Relaxed structures: Mo2S3Se

Biaxial strain was applied to Mo2S3Se in the (001) plane. Positive strain is tensile. Indices refer to the conventional cell of the ordered crystal (Imm2). On the hexagonal axes of the simpler crystal in which S and Se aren't told apart, (001) is of the type {10-10}. The atoms and the rest of the lattice relaxed, so that the only stress is the imposed one.

Mo2S3Se (Imm2), relaxed in PBE+D3(BJ) (VASP):
{"group": "Imm2", "cell": {"a": 3.18, "b": 24.537, "c": 5.503}, "sites": [["Mo", "2a", 0, 0, 0.3282], ["Mo", "2b", 0, 0.5, 0.3389], ["Mo", "4d", 0, 0.2499, 0.6665], ["S", "4d", 0, 0.1866, 0.3323], ["S", "4d", 0, 0.3134, 0.334], ["S", "4d", 0, 0.4363, 0.6673], ["Se", "4d", 0, 0.0694, 0.6663]]}

Mo2S3Se (Imm2), -1.5% biaxial strain in the (001) plane, relaxed in PBE+D3(BJ) (VASP):
{"group": "Imm2", "cell": {"a": 3.132, "b": 24.168, "c": 5.528}, "sites": [["Mo", "2a", 0, 0, 0.3276], ["Mo", "2b", 0, 0.5, 0.3386], ["Mo", "4d", 0, 0.2499, 0.6671], ["S", "4d", 0, 0.1855, 0.3338], ["S", "4d", 0, 0.3144, 0.3358], ["S", "4d", 0, 0.4351, 0.6656], ["Se", "4d", 0, 0.0705, 0.6646]]}

Mo2S3Se (Imm2), +1.5% biaxial strain in the (001) plane, relaxed in PBE+D3(BJ) (VASP):
{"group": "Imm2", "cell": {"a": 3.227, "b": 24.904, "c": 5.48}, "sites": [["Mo", "2a", 0, 0, 0.6711], ["Mo", "2b", 0, 0.5, 0.6606], ["Mo", "4d", 0, 0.2499, 0.3342], ["S", "4d", 0, 0.1877, 0.6693], ["S", "4d", 0, 0.3123, 0.668], ["S", "4d", 0, 0.4374, 0.3308], ["Se", "4d", 0, 0.0683, 0.3318]]}

Mo2S3Se (Imm2), +3% biaxial strain in the (001) plane, relaxed in PBE+D3(BJ) (VASP):
{"group": "Imm2", "cell": {"a": 3.275, "b": 25.272, "c": 5.457}, "sites": [["Mo", "2a", 0, 0, 0.3299], ["Mo", "2b", 0, 0.5, 0.3402], ["Mo", "4d", 0, 0.2499, 0.6648], ["S", "4d", 0, 0.1887, 0.3287], ["S", "4d", 0, 0.3112, 0.3296], ["S", "4d", 0, 0.4386, 0.6715], ["Se", "4d", 0, 0.0671, 0.6704]]}

Mo2S3Se (Imm2), +3% biaxial strain in the (001) plane, other dimensions held, relaxed in PBE+D3(BJ) (VASP):
{"group": "Imm2", "cell": {"a": 3.275, "b": 25.272, "c": 5.503}, "sites": [["Mo", "2a", 0, 0, 0.329], ["Mo", "2b", 0, 0.5, 0.3399], ["Mo", "4d", 0, 0.2499, 0.6655], ["S", "4d", 0, 0.1889, 0.3299], ["S", "4d", 0, 0.3111, 0.3309], ["S", "4d", 0, 0.4387, 0.6702], ["Se", "4d", 0, 0.0669, 0.6691]]}
